Computed properties of NiTeS2 (R-3m)

The starting structure is a calculated one from the Alexandria database (agm002780557).

Method
The geometry is from r2SCAN (our DFT code, 500 eV cutoff) under symmetry constraints. Single-point runs followed with the hybrid HSE06 (our DFT code). Values from PBEsol (our DFT code) and the machine-learned potential MACE-MPA-0 follow a separate relaxation.

Computing times, on virtual CPUs of a shared AMD EPYC server
Method | k-points | One run
r2SCAN (our DFT code) | 13×13×13 | 68 s on 1 CPU
r2SCAN (VASP) | 13×13×13 | not given
PBEsol (our DFT code) | 13×13×13 | 54 s on 1 CPU
r2SCAN (our DFT code, second run) | 13×13×13 | 2.2 min on 1 CPU
r2SCAN-L (VASP) | 13×13×13 | not given
HSE06 (our DFT code) | 12×12×12 | 45 s on 12 CPUs
MACE-MPA-0 | n/a | under 1 s on 1 CPU
PBEsol+DMFT (w2dynamics) | 12×12×12 | not given
One run is the wall time to compute the 4-atom cell from scratch, at fixed geometry with those k-points, plus any analysis of its bands, orbitals and charges, which differs between methods. DMFT's k-points and times are for primitive cells, which can have fewer atoms, and one run covers its bands and all the iterations of its loop.

The properties listed below are for a state with no moment on Ni. The formation energy's elemental references include the S8 molecule. The Fermi velocity is from interpolated bands, which at times puts it 10 to 20% too low. HSE06 tends to make a metal's bands too wide and its moments too large, so a GGA is often nearer to measurement. The density of states is a broadened average over interpolated bands, and can be 20% or more from the value at the Fermi level itself.

Structure
data_NiTeS2
_symmetry_space_group_name_H-M 'R-3m'
_symmetry_Int_Tables_number 166
_cell_length_a 3.452
_cell_length_b 3.452
_cell_length_c 22.887
_cell_angle_alpha 90
_cell_angle_beta 90
_cell_angle_gamma 120
loop_
_atom_site_label
_atom_site_fract_x
_atom_site_fract_y
_atom_site_fract_z
S1 0 0 0.3844
Ni1 0 0 0
Te1 0 0 0.5

Properties
Property | Method and value
Formation energy (eV/atom) | r2SCAN gives −0.191, PBEsol gives −0.226, MACE-MPA-0 gives −0.125
Volume per atom (Å³) | r2SCAN gives 19.68, PBEsol gives 19.08, MACE-MPA-0 gives 20.35
Bulk modulus (GPa) | MACE-MPA-0 gives 65
Density of states at E_F (states/eV per atom) | r2SCAN gives 0.72, HSE06 gives 0.61, PBEsol gives 0.70
Highest phonon at Γ (cm⁻¹) | PBEsol gives 329, MACE-MPA-0 gives 284
Mean Fermi velocity (10⁵ m/s) | r2SCAN gives 5.0, HSE06 gives 5.9, PBEsol gives 5.3

It has no band gap in r2SCAN, and the states at the Fermi level are mainly Ni d, S p and Te p. It has none in HSE06 either. Dynamical mean-field theory (PBEsol+DMFT in w2dynamics; U = 8.5 eV and J = 0.93 eV on Ni d; a static U of 3 eV on S p and 2 eV on Te p) describes the paramagnet at 600 K. Such results depend on U and J, and some true Mott insulators stay metals. The paramagnet is a Fermi liquid. It has a mass enhancement of 1.4 and no large unscreened d moment.

Stability
At 0 K, PBEsol finds almost no stiffness against one strain.